CaZn2Ge2 (C2/m)

CaZn2Ge2 was built from SrZn2Ge2 (C2/m) by replacing Sr by Ca.

Structure relaxed by r2SCAN in our DFT code. Relaxed separately: PBEsol (our DFT code).

Computing times, on virtual CPUs of a shared AMD EPYC server
Method | k-points | One run
r2SCAN (our DFT code) | 10×10×8 | 93 s on 1 CPU
PBEsol (our DFT code) | 10×10×8 | 48 s on 1 CPU
SCAN (VASP) | 10×10×8 | not given
HSE06 (our DFT code) | 8×8×7 | 79 s on 4 CPUs
HSE12s (our DFT code) | 8×8×7 | 79 s on 4 CPUs
One run is the wall time to compute the 5-atom cell from scratch, at fixed geometry with those k-points, plus any analysis of its bands, orbitals and charges, which differs between methods.

In a related crystal, the Drude plasma energy (mean over directions) still moved with a finer grid through the Fermi surface. The plasma energy is the unscreened one, from the bands' slopes on the Fermi surface, which was sampled on a fine grid of its own, and not on the k-mesh. It is not the plasmon's energy, which is shifted by transitions between bands. Among metals that have been measured, Drude fits to optical data mostly come within 10% of such values for simple and noble metals. They are up to about 40% lower for transition metals and their compounds, and lower still for strongly correlated ones. The mean over directions is a root mean square. The resistivity is only the part that phonons cause in a perfect, ordered crystal, by the Boltzmann equation with harmonic phonons and no thermal expansion. In tests, half of 74 compounds measured 1.1 to 2 times r2SCAN's value, or 1.2 to 2.1 times PBEsol's, in part from their defects. A quarter measured more, carbides often several times as much, and a few about a third less than was computed. The mean over directions is the inverse of the mean conductivity, and is near a polycrystal's value.

The crystal is monoclinic, C2/m (No. 12), with a = 6.069 Å, b = 6.049 Å, c = 5.979 Å, β = 119.4°. Its sites are Zn 4h (0, 0.218, 1/2); Ge 4i (0.582, 0, 0.238); Ca 2a (0, 0, 0).

Formation energy (eV/atom): r2SCAN gives −0.376, PBEsol gives −0.356
Volume per atom (Å³): r2SCAN gives 19.12, PBEsol gives 18.78
Resistivity from phonons at 300 K (mean over directions), in μΩ cm: PBEsol gives 58.6
Drude plasma energy (mean over directions), in eV: r2SCAN gives 1.70, PBEsol gives 2.30

It has no band gap in r2SCAN. It has none in HSE06 or HSE12s either.

A sample of this composition has been made, with a cell that fits I4/mmm (quoted by Hlukhyy et al., 2012).

At 0 K, r2SCAN finds no imaginary vibration in a supercell of 90 atoms. The machine-learned potential MACE-MPA-0 relaxes the crystal into a higher symmetry, or very nearly so.